Relaxed structures: ScAuGa

Biaxial strain was applied to ScAuGa in the (0001) plane. Positive strain is tensile. The atoms and the rest of the lattice relaxed, so that the only stress is the imposed one.

ScAuGa (P63mc), -1.6% biaxial strain in the (0001) plane, relaxed in PBE (VASP):
{"group": "P6_3mc", "cell": {"a": 4.379, "c": 6.646}, "sites": [["Au", "2b", "1/3", "2/3", 0.7236], ["Ga", "2b", "1/3", "2/3", 0.2743], ["Sc", "2a", 0, 0, 0.0013]]}

ScAuGa (P63mc), -0.8% biaxial strain in the (0001) plane, relaxed in PBE (VASP):
{"group": "P6_3mc", "cell": {"a": 4.415, "c": 6.582}, "sites": [["Au", "2b", "1/3", "2/3", 0.7264], ["Ga", "2b", "1/3", "2/3", 0.2715], ["Sc", "2a", 0, 0, 0.0014]]}

ScAuGa (P63mc), +0.8% biaxial strain in the (0001) plane, relaxed in PBE (VASP):
{"group": "P6_3mc", "cell": {"a": 4.486, "c": 6.453}, "sites": [["Au", "2b", "1/3", "2/3", 0.7303], ["Ga", "2b", "1/3", "2/3", 0.2674], ["Sc", "2a", 0, 0, 0.0015]]}

ScAuGa (P63mc), +1.6% biaxial strain in the (0001) plane, relaxed in PBE (VASP):
{"group": "P6_3mc", "cell": {"a": 4.522, "c": 6.389}, "sites": [["Au", "2b", "1/3", "2/3", 0.7333], ["Ga", "2b", "1/3", "2/3", 0.2644], ["Sc", "2a", 0, 0, 0.0014]]}

ScAuGa (P63mc), +1.6% biaxial strain in the (0001) plane, other dimensions held, relaxed in PBE (VASP):
{"group": "P6_3mc", "cell": {"a": 4.522, "c": 6.519}, "sites": [["Au", "2b", "1/3", "2/3", 0.7276], ["Ga", "2b", "1/3", "2/3", 0.2694], ["Sc", "2a", 0, 0, 0.0022]]}
